Relaxed structures: Mn2GaAlSn2

In Mn2GaAlSn2, every Sn atom was replaced by In or Pb. Each began in the structure of Mn2GaAlSn2, and the atoms and the lattice relaxed within its symmetry.

Mn2GaAlIn2 (P4mm), spin-polarized, not the ground state, relaxed in PBEsol (VASP):
{"group": "P4mm", "cell": {"a": 3.97, "c": 6.363}, "sites": [["Al", "1b", 0.5, 0.5, 0.7496], ["Ga", "1a", 0, 0, 0.2493], ["In", "1a", 0, 0, 0.6888], ["In", "1b", 0.5, 0.5, 0.3137], ["Mn", "2c", 0, 0.5, 0.9993]]}

Mn2GaAlPb2 (P4mm), spin-polarized, relaxed in PBEsol (VASP):
{"group": "P4mm", "cell": {"a": 4.137, "c": 6.426}, "sites": [["Al", "1b", 0.5, 0.5, 0.7702], ["Ga", "1a", 0, 0, 0.2263], ["Mn", "2c", 0, 0.5, 0.0008], ["Pb", "1a", 0, 0, 0.6806], ["Pb", "1b", 0.5, 0.5, 0.3212]]}

Mn2GaAlPb2 (P4mm), held on the lattice of Mn2GaAlSn2, spin-polarized, relaxed in r2SCAN (VASP):
{"group": "P4mm", "cell": {"a": 4.231, "c": 6.23}, "sites": [["Al", "1b", 0.5, 0.5, 0.7573], ["Ga", "1a", 0, 0, 0.2407], ["Mn", "2c", 0, 0.5, 0.0006], ["Pb", "1a", 0, 0, 0.6845], ["Pb", "1b", 0.5, 0.5, 0.3164]]}

Mn2GaAlPb2 (P4mm), held on the lattice of Mn2GaAlSn2, spin-polarized, relaxed in PBEsol (VASP):
{"group": "P4mm", "cell": {"a": 4.065, "c": 6.134}, "sites": [["Al", "1b", 0.5, 0.5, 0.7636], ["Ga", "1a", 0, 0, 0.2352], ["Mn", "2c", 0, 0.5, 0.0002], ["Pb", "1a", 0, 0, 0.6827], ["Pb", "1b", 0.5, 0.5, 0.3181]]}
